Relaxed structures: MnFePtNi5

In MnFePtNi5, every Pt atom was replaced by Co or Pd. Each began in the structure of MnFePtNi5, and the atoms and the lattice relaxed within its symmetry.

MnFePtNi5 (P4/mmm), spin-polarized, relaxed in PBEsol (Quantum ESPRESSO):
{"group": "P4/mmm", "cell": {"a": 3.587, "c": 7.082}, "sites": [["Fe", "1b", 0, 0, 0.5], ["Mn", "1a", 0, 0, 0], ["Ni", "1d", 0.5, 0.5, 0.5], ["Ni", "4i", 0, 0.5, 0.2638], ["Pt", "1c", 0.5, 0.5, 0]]}

MnFeCoNi5 (P4/mmm), held on the lattice of MnFePtNi5, spin-polarized, relaxed in PBEsol (Quantum ESPRESSO):
{"group": "P4/mmm", "cell": {"a": 3.587, "c": 7.082}, "sites": [["Co", "1c", 0.5, 0.5, 0], ["Fe", "1b", 0, 0, 0.5], ["Mn", "1a", 0, 0, 0], ["Ni", "1d", 0.5, 0.5, 0.5], ["Ni", "4i", 0, 0.5, 0.2533]]}
